Relaxed structures: TiCoNiGa

Films of TiCoNiGa with (110) faces were cut to different thicknesses. Each has the bulk's composition, and bare surfaces. The in-plane lattice was held at the bulk's, and all atoms relaxed.

The (110) surface of TiCoNiGa (F-43m), 4.1 Å film, spin-polarized, relaxed in PBEsol:
8
Lattice="5.7817 0 0 0 4.0883 0 0 0 15.0441" pbc="T T F"
Ga 5.759 2.044 6.4
Ti 2.871 2.044 6.499
Ni 1.334 0 6.611
Co 4.49 0 6.712
Co 1.599 2.044 8.332
Ni 4.225 2.044 8.433
Ti 5.762 0 8.545
Ga 2.868 0 8.644

The (110) surface of TiCoNiGa (F-43m), 6.1 Å film, spin-polarized, relaxed in PBEsol:
12
Lattice="5.7817 0 0 0 4.0883 0 0 0 17.0883" pbc="T T F"
Ga 5.773 2.044 6.404
Ti 2.897 2.044 6.497
Ni 1.392 0 6.624
Co 4.408 0 6.636
Ga 2.888 0 8.544
Ti 5.748 0 8.544
Co 1.501 2.044 8.544
Ni 4.286 2.044 8.544
Ni 1.392 0 10.465
Co 4.408 0 10.453
Ti 2.897 2.044 10.591
Ga 5.773 2.044 10.684

The (110) surface of TiCoNiGa (F-43m), 8.2 Å film, spin-polarized, relaxed in PBEsol:
16
Lattice="5.7817 0 0 0 4.0883 0 0 0 19.1324" pbc="T T F"
Ga 5.768 2.044 6.391
Ti 2.904 2.044 6.506
Ni 1.396 0 6.635
Co 4.414 0 6.662
Co 1.466 2.044 8.497
Ni 4.311 2.044 8.537
Ga 2.888 0 8.558
Ti 5.761 0 8.551
Ni 1.421 0 10.595
Co 4.356 0 10.636
Ti 2.87 2.044 10.582
Ga 5.779 2.044 10.574
Co 1.523 2.044 12.47
Ni 4.287 2.044 12.498
Ti 0.013 0 12.626
Ga 2.877 0 12.741
